Relaxed structures: BeGaAlSe4

In BeGaAlSe4, one Al atom in 8 was replaced by In or Pb. All runs used one cell of 56 atoms, in which the atoms and the lattice relaxed.

BeGaAlSe4 (I-4), relaxed in r2SCAN:
{"group": "I-4", "cell": {"a": 5.427, "c": 10.697}, "sites": [["Al", "2d", 0, 0.5, 0.75], ["Be", "2a", 0, 0, 0], ["Ga", "2c", 0, 0.5, 0.25], ["Se", "8g", 0.2459, 0.7511, 0.8868]]}

BeGaAlSe4 (I-4), relaxed in PBEsol:
{"group": "I-4", "cell": {"a": 5.388, "c": 10.588}, "sites": [["Al", "2d", 0, 0.5, 0.75], ["Be", "2a", 0, 0, 0], ["Ga", "2c", 0, 0.5, 0.25], ["Se", "8g", 0.2477, 0.2501, 0.61]]}

In substituting for Al in BeGaAlSe4 (I-4), 1 in 8, relaxed in r2SCAN:
{"group": "I-4", "cell": {"a": 10.901, "c": 21.413}, "sites": [["Al", "2c", 0, 0.5, 0.25], ["Al", "4e", 0, 0, 0.2504], ["Al", "8g", 0.249, 0.7497, 0.9999], ["Be", "8g", 0.0011, 0.7493, 0.3753], ["Be", "8g", 0.0026, 0.247, 0.8756], ["Ga", "2a", 0, 0, 0], ["Ga", "2b", 0, 0, 0.5], ["Ga", "4f", 0, 0.5, 0.5005], ["Ga", "8g", 0.2471, 0.7478, 0.2494], ["In", "2d", 0, 0.5, 0.75], ["Se", "8g", 0.1207, 0.3757, 0.3187], ["Se", "8g", 0.122, 0.8735, 0.8176], ["Se", "8g", 0.1225, 0.6286, 0.9312], ["Se", "8g", 0.1228, 0.1286, 0.4322], ["Se", "8g", 0.1229, 0.8734, 0.3183], ["Se", "8g", 0.1246, 0.8743, 0.0679], ["Se", "8g", 0.1246, 0.6271, 0.4323], ["Se", "8g", 0.1326, 0.6333, 0.6768]]}

In substituting for Al in BeGaAlSe4 (I-4), 1 in 8, relaxed in PBEsol:
{"group": "I-4", "cell": {"a": 10.822, "c": 21.193}, "sites": [["Al", "2c", 0, 0.5, 0.25], ["Al", "4e", 0, 0, 0.2504], ["Al", "8g", 0.249, 0.7497, 0.9999], ["Be", "8g", 0.0011, 0.7492, 0.3752], ["Be", "8g", 0.0025, 0.2472, 0.8756], ["Ga", "2a", 0, 0, 0], ["Ga", "2b", 0, 0, 0.5], ["Ga", "4f", 0, 0.5, 0.5004], ["Ga", "8g", 0.2474, 0.748, 0.2493], ["In", "2d", 0, 0.5, 0.75], ["Se", "8g", 0.1226, 0.8726, 0.0696], ["Se", "8g", 0.1226, 0.6227, 0.1797], ["Se", "8g", 0.1239, 0.875, 0.8192], ["Se", "8g", 0.1241, 0.6267, 0.9296], ["Se", "8g", 0.1244, 0.1267, 0.4306], ["Se", "8g", 0.1249, 0.125, 0.6802], ["Se", "8g", 0.1251, 0.3737, 0.0693], ["Se", "8g", 0.1305, 0.635, 0.6753]]}

In substituting for Al in BeGaAlSe4 (I-4), 1 in 8, relaxed in HSE06:
{"group": "I-4", "cell": {"a": 10.912, "c": 21.377}, "sites": [["Al", "2c", 0, 0.5, 0.25], ["Al", "4e", 0, 0, 0.2504], ["Al", "8g", 0.249, 0.7497, 0.9999], ["Be", "8g", 0.0011, 0.7493, 0.3753], ["Be", "8g", 0.0026, 0.247, 0.8756], ["Ga", "2a", 0, 0, 0], ["Ga", "2b", 0, 0, 0.5], ["Ga", "4f", 0, 0.5, 0.5005], ["Ga", "8g", 0.2471, 0.7478, 0.2494], ["In", "2d", 0, 0.5, 0.75], ["Se", "8g", 0.1201, 0.3754, 0.3188], ["Se", "8g", 0.1214, 0.8731, 0.8177], ["Se", "8g", 0.1221, 0.6292, 0.9311], ["Se", "8g", 0.1223, 0.873, 0.3184], ["Se", "8g", 0.1225, 0.1292, 0.4321], ["Se", "8g", 0.1243, 0.6277, 0.4322], ["Se", "8g", 0.1251, 0.8746, 0.068], ["Se", "8g", 0.1325, 0.3671, 0.8232]]}

Pb substituting for Al in BeGaAlSe4 (I-4), 1 in 8, spin-polarized, relaxed in r2SCAN:
{"group": "I-4", "cell": {"a": 10.948, "c": 21.434}, "sites": [["Al", "2b", 0, 0, 0.5], ["Al", "4f", 0, 0.5, 0.5006], ["Al", "8g", 0.248, 0.2494, 0.25], ["Be", "8g", 0.0022, 0.2486, 0.6255], ["Be", "8g", 0.0049, 0.7444, 0.1264], ["Ga", "2c", 0, 0.5, 0.25], ["Ga", "2d", 0, 0.5, 0.75], ["Ga", "4e", 0, 0, 0.2491], ["Ga", "8g", 0.2448, 0.246, 0.4984], ["Pb", "2a", 0, 0, 0], ["Se", "8g", 0.1184, 0.8768, 0.5691], ["Se", "8g", 0.1208, 0.1301, 0.181], ["Se", "8g", 0.1209, 0.372, 0.0668], ["Se", "8g", 0.1213, 0.6301, 0.6826], ["Se", "8g", 0.1223, 0.3732, 0.3176], ["Se", "8g", 0.123, 0.3724, 0.5679], ["Se", "8g", 0.1248, 0.1274, 0.683], ["Se", "8g", 0.1397, 0.1425, 0.922]]}

Pb substituting for Al in BeGaAlSe4 (I-4), 1 in 8, spin-polarized, relaxed in PBEsol:
{"group": "I-4", "cell": {"a": 10.867, "c": 21.208}, "sites": [["Al", "2c", 0, 0.5, 0.25], ["Al", "4e", 0, 0, 0.2505], ["Al", "8g", 0.248, 0.7496, 0.0002], ["Be", "8g", 0.0021, 0.7486, 0.3753], ["Be", "8g", 0.0047, 0.2449, 0.8765], ["Ga", "2a", 0, 0, 0], ["Ga", "2b", 0, 0, 0.5], ["Ga", "4f", 0, 0.5, 0.5007], ["Ga", "8g", 0.2454, 0.7464, 0.2483], ["Pb", "2d", 0, 0.5, 0.75], ["Se", "8g", 0.1204, 0.8715, 0.0693], ["Se", "8g", 0.1206, 0.3784, 0.3206], ["Se", "8g", 0.1225, 0.6282, 0.9296], ["Se", "8g", 0.1227, 0.8734, 0.8185], ["Se", "8g", 0.1232, 0.128, 0.4307], ["Se", "8g", 0.1251, 0.8741, 0.3193], ["Se", "8g", 0.1256, 0.3735, 0.0686], ["Se", "8g", 0.137, 0.6441, 0.6703]]}

Pb substituting for Al in BeGaAlSe4 (I-4), 1 in 8, spin-polarized, relaxed in HSE06:
{"group": "I-4", "cell": {"a": 10.959, "c": 21.407}, "sites": [["Al", "2c", 0, 0.5, 0.25], ["Al", "4e", 0, 0, 0.2507], ["Al", "8g", 0.2479, 0.7495, 0], ["Be", "8g", 0.0025, 0.7486, 0.3756], ["Be", "8g", 0.005, 0.2442, 0.8764], ["Ga", "2a", 0, 0, 0], ["Ga", "2b", 0, 0, 0.5], ["Ga", "4f", 0, 0.5, 0.5009], ["Ga", "8g", 0.2449, 0.746, 0.2484], ["Pb", "2d", 0, 0.5, 0.75], ["Se", "8g", 0.1177, 0.3763, 0.3191], ["Se", "8g", 0.1202, 0.8717, 0.8168], ["Se", "8g", 0.1202, 0.6309, 0.9309], ["Se", "8g", 0.1206, 0.1308, 0.4327], ["Se", "8g", 0.1224, 0.8734, 0.0676], ["Se", "8g", 0.1225, 0.872, 0.318], ["Se", "8g", 0.1246, 0.6278, 0.433], ["Se", "8g", 0.1397, 0.6416, 0.672]]}
